Relaxed structures: Ni4In3Al3

A uniaxial stress strained Ni4In3Al3 along [100]. Positive strain is tensile. Indices refer to the conventional cell of the ordered crystal (P2/m). The atoms and the rest of the lattice relaxed, so that the only stress is the imposed one.

Ni4In3Al3 (P2/m), -2.4% uniaxial strain along [100], relaxed in PBE (GPAW):
{"group": "P2/m", "cell": {"a": 5.047, "b": 4.225, "c": 7.45, "beta": 90.45}, "sites": [["Al", "1f", 0, 0.5, 0.5], ["Al", "2m", 0.3413, 0, 0.349], ["In", "1a", 0, 0, 0], ["In", "2n", 0.368, 0.5, 0.8192], ["Ni", "2m", 0.1453, 0, 0.6513], ["Ni", "2n", 0.1363, 0.5, 0.1905]]}

Ni4In3Al3 (P2/m), -1.2% uniaxial strain along [100], relaxed in PBE (GPAW):
{"group": "P2/m", "cell": {"a": 5.109, "b": 4.214, "c": 7.416, "beta": 90.38}, "sites": [["Al", "1f", 0, 0.5, 0.5], ["Al", "2m", 0.3403, 0, 0.3488], ["In", "1a", 0, 0, 0], ["In", "2n", 0.3675, 0.5, 0.8187], ["Ni", "2m", 0.1444, 0, 0.6515], ["Ni", "2n", 0.1377, 0.5, 0.1899]]}

Ni4In3Al3 (P2/m), +1.2% uniaxial strain along [100], relaxed in PBE (GPAW):
{"group": "P2/m", "cell": {"a": 5.234, "b": 4.188, "c": 7.368, "beta": 90.24}, "sites": [["Al", "1f", 0, 0.5, 0.5], ["Al", "2m", 0.3379, 0, 0.3488], ["In", "1a", 0, 0, 0], ["In", "2n", 0.3663, 0.5, 0.8182], ["Ni", "2m", 0.1421, 0, 0.6518], ["Ni", "2n", 0.1409, 0.5, 0.1896]]}

Ni4In3Al3 (P2/m), +2.4% uniaxial strain along [100], relaxed in PBE (GPAW):
{"group": "P2/m", "cell": {"a": 5.296, "b": 4.175, "c": 7.351, "beta": 90.2}, "sites": [["Al", "1f", 0, 0.5, 0.5], ["Al", "2m", 0.3364, 0, 0.349], ["In", "1a", 0, 0, 0], ["In", "2n", 0.366, 0.5, 0.818], ["Ni", "2m", 0.1408, 0, 0.652], ["Ni", "2n", 0.1425, 0.5, 0.1896]]}

Ni4In3Al3 (P2/m), +2.4% uniaxial strain along [100], other dimensions held, relaxed in PBE (GPAW):
{"group": "P2/m", "cell": {"a": 5.296, "b": 4.201, "c": 7.389, "beta": 90.31}, "sites": [["Al", "1f", 0, 0.5, 0.5], ["Al", "2m", 0.3359, 0, 0.3492], ["In", "1a", 0, 0, 0], ["In", "2n", 0.3665, 0.5, 0.8174], ["Ni", "2m", 0.141, 0, 0.6518], ["Ni", "2n", 0.1413, 0.5, 0.19]]}
